SnVS4 (R3m)

This crystal was derived from ZrMoS4 (R3m; itself made from MoS2 by substitution) by replacing Zr by Sn, then replacing Mo by V.

How was it computed?
r2SCAN+D3(BJ): meta-GGA DFT (our DFT code), gave the structure
HSE06+D3(BJ): hybrid DFT (our DFT code), relaxed for itself
rVV10: plane-wave DFT (VASP), relaxed for itself

Computing times, on virtual CPUs of a shared AMD EPYC server
Method | k-points | One run
r2SCAN+D3(BJ) (our DFT code) | 12×12×12 | 1.7 min on 2 CPUs
r2SCAN+D3(BJ) (VASP) | 12×12×12 | not given
rVV10 (VASP) | 12×12×12 | not given
r2SCAN+rVV10 (our DFT code) | 12×12×12 | 71 s on 2 CPUs
HSE06+D3(BJ) (our DFT code) | 11×11×11 | 2.2 min on 16 CPUs
PBEsol+DMFT (w2dynamics) | 12×12×12 | not given
One run is the wall time to compute the 6-atom cell from scratch, at fixed geometry with those k-points, plus any analysis of its bands, orbitals and charges, which differs between methods. DMFT's k-points and times are for primitive cells, which can have fewer atoms, and one run covers its bands and all the iterations of its loop.

The formation energy's elemental references include the S8 molecule. HSE06+D3(BJ) (our DFT code): In tests on layered crystals, this functional made a layer's own lattice about 1% too small, and put the layers about 3% too close. HSE06+D3(BJ) tends to make a metal's bands too wide and its moments too large, so a GGA is often nearer to measurement. The density of states is a broadened average over interpolated bands, and can be 20% or more from the value at the Fermi level itself. The spins were started parallel, and another order may lie lower.

Where are the atoms?
The crystal is trigonal (R3m). Its primitive cell in fractional coordinates:
a, b, c = 3.407, 3.407, 12.081 Å; α, β, γ = 90°, 98.11°, 120°
S 0.5878 0.2939 0.8817
S 0.7468 0.3734 0.1203
S 0.5757 0.7878 0.3635
S 0.757 0.8785 0.6355
Sn 0.9997 0.4999 0.4996
V 0.0009 0.0005 0.0014

What does the calculation predict?
Formation energy (eV/atom): r2SCAN+D3(BJ) gives −0.604, HSE06+D3(BJ) gives −0.621, rVV10 gives −0.499
Spin moment per atom (μB): r2SCAN+D3(BJ) gives 0.17, HSE06+D3(BJ) gives 0.17, rVV10 gives 0.17
Volume per atom (Å³): r2SCAN+D3(BJ) gives 19.97, HSE06+D3(BJ) gives 18.77, rVV10 gives 20.53
Density of states at E_F (states/eV per atom): r2SCAN+D3(BJ) gives 0.19, HSE06+D3(BJ) gives 0.13, rVV10 gives 0.33

It has no band gap in r2SCAN+D3(BJ), and the states at the Fermi level are mainly S p and V d. It has none in HSE06+D3(BJ) either. LDA in our DFT code disagrees on the density of states at E_F, giving 0.68 states/eV per atom. Dynamical mean-field theory (PBEsol+DMFT in w2dynamics; U = 4.9 eV and J = 0.64 eV on V d; a static U of 3 eV on S p) describes the paramagnet at 600 K. Such results depend on U and J, and some true Mott insulators stay metals. The paramagnet is a metal whose quasiparticles are damped, so its mass enhancement is rough. It has a mass enhancement of 1.6 and no large unscreened d moment.